Relaxed structures: V3Ru2Fe2

The outermost plane of Fe on both faces of a (0001) film of V3Ru2Fe2 was replaced by Co, Ni or Cu. The film has 14 atoms in its cell. They relaxed, at the in-plane lattice that an earlier step gave it.

A (0001) film of V3Ru2Fe2, about 12 Å thick (on the ordered crystal's own axes), spin-polarized, relaxed in PBEsol (doubtful):
14
Lattice="4.1075 0 0 -2.0537 3.5572 0 0 0 23.7939" pbc="T T F"
Fe 2.054 1.186 6.722
V 0 2.371 7.174
Ru 0 0 8.012
V 2.054 1.186 8.88
Ru 0 2.371 9.75
V 0 0 10.68
Fe 2.054 1.186 11.432
Fe 0 2.371 12.362
V 0 0 13.114
Ru 2.054 1.186 14.044
V 0 2.371 14.914
Ru 0 0 15.782
V 2.054 1.186 16.62
Fe 0 2.371 17.072

A (0001) film of V3Ru2Fe2, about 12 Å thick (on the ordered crystal's own axes), spin-polarized, relaxed in r2SCAN (doubtful):
14
Lattice="4.1075 0 0 -2.0537 3.5572 0 0 0 23.7939" pbc="T T F"
Fe 2.054 1.186 6.394
V 0 2.371 7.087
Ru 0 0 7.917
V 2.054 1.186 8.796
Ru 0 2.371 9.738
V 0 0 10.626
Fe 2.054 1.186 11.467
Fe 0 2.371 12.326
V 0 0 13.168
Ru 2.054 1.186 14.056
V 0 2.371 14.998
Ru 0 0 15.877
V 2.054 1.186 16.707
Fe 0 2.371 17.4

A (0001) film of V3Ru2Fe2, about 12 Å thick (on the ordered crystal's own axes), with Co for the outermost Fe, spin-polarized, relaxed in PBEsol:
14
Lattice="4.1075 0 0 -2.0537 3.5572 0 0 0 23.3502" pbc="T T F"
Co 2.054 1.186 6.603
V 0 2.371 6.924
Ru 0 0 7.798
V 2.054 1.186 8.715
Ru 0 2.371 9.501
V 0 0 10.488
Fe 2.054 1.186 11.185
Fe 0 2.371 12.165
V 0 0 12.862
Ru 2.054 1.186 13.849
V 0 2.371 14.635
Ru 0 0 15.552
V 2.054 1.186 16.426
Co 0 2.371 16.747

A (0001) film of V3Ru2Fe2, about 12 Å thick (on the ordered crystal's own axes), with Co for the outermost Fe, spin-polarized, relaxed in r2SCAN (doubtful):
14
Lattice="4.1075 0 0 -2.0537 3.5572 0 0 0 23.3502" pbc="T T F"
Co 2.054 1.186 6.335
V 0 2.371 6.644
Ru 0 0 7.837
V 2.054 1.186 8.537
Ru 0 2.371 9.507
V 0 0 10.37
Fe 2.054 1.186 11.252
Fe 0 2.371 12.099
V 0 0 12.981
Ru 2.054 1.186 13.843
V 0 2.371 14.813
Ru 0 0 15.513
V 2.054 1.186 16.706
Co 0 2.371 17.015

A (0001) film of V3Ru2Fe2, about 12 Å thick (on the ordered crystal's own axes), with Ni for the outermost Fe, spin-polarized, relaxed in PBEsol:
14
Lattice="4.1075 0 0 -2.0537 3.5572 0 0 0 23.3502" pbc="T T F"
Ni 2.054 1.186 6.567
V 0 2.371 6.957
Ru 0 0 7.797
V 2.054 1.186 8.815
Ru 0 2.371 9.459
V 0 0 10.531
Fe 2.054 1.186 11.119
Fe 0 2.371 12.232
V 0 0 12.819
Ru 2.054 1.186 13.891
V 0 2.371 14.535
Ru 0 0 15.553
V 2.054 1.186 16.393
Ni 0 2.371 16.784

A (0001) film of V3Ru2Fe2, about 12 Å thick (on the ordered crystal's own axes), with Ni for the outermost Fe, spin-polarized, relaxed in r2SCAN (doubtful):
14
Lattice="4.1075 0 0 -2.0537 3.5572 0 0 0 23.3502" pbc="T T F"
Ni 2.054 1.186 6.358
V 0 2.371 6.729
Ru 0 0 7.768
V 2.054 1.186 8.589
Ru 0 2.371 9.489
V 0 0 10.387
Fe 2.054 1.186 11.267
Fe 0 2.371 12.083
V 0 0 12.963
Ru 2.054 1.186 13.861
V 0 2.371 14.761
Ru 0 0 15.582
V 2.054 1.186 16.621
Ni 0 2.371 16.992

A (0001) film of V3Ru2Fe2, about 12 Å thick (on the ordered crystal's own axes), with Cu for the outermost Fe, spin-polarized, relaxed in PBEsol:
14
Lattice="4.1075 0 0 -2.0537 3.5572 0 0 0 23.3502" pbc="T T F"
Cu 2.054 1.186 6.268
V 0 2.371 7.121
Ru 0 0 7.657
V 2.054 1.186 8.73
Ru 0 2.371 9.528
V 0 0 10.456
Fe 2.054 1.186 11.176
Fe 0 2.371 12.174
V 0 0 12.894
Ru 2.054 1.186 13.822
V 0 2.371 14.62
Ru 0 0 15.693
V 2.054 1.186 16.229
Cu 0 2.371 17.082

A (0001) film of V3Ru2Fe2, about 12 Å thick (on the ordered crystal's own axes), with Cu for the outermost Fe, spin-polarized, relaxed in r2SCAN (doubtful):
14
Lattice="4.1075 0 0 -2.0537 3.5572 0 0 0 23.3502" pbc="T T F"
Cu 2.054 1.186 6.143
V 0 2.371 6.986
Ru 0 0 7.552
V 2.054 1.186 8.656
Ru 0 2.371 9.461
V 0 0 10.391
Fe 2.054 1.186 11.206
Fe 0 2.371 12.144
V 0 0 12.96
Ru 2.054 1.186 13.889
V 0 2.371 14.695
Ru 0 0 15.798
V 2.054 1.186 16.364
Cu 0 2.371 17.207
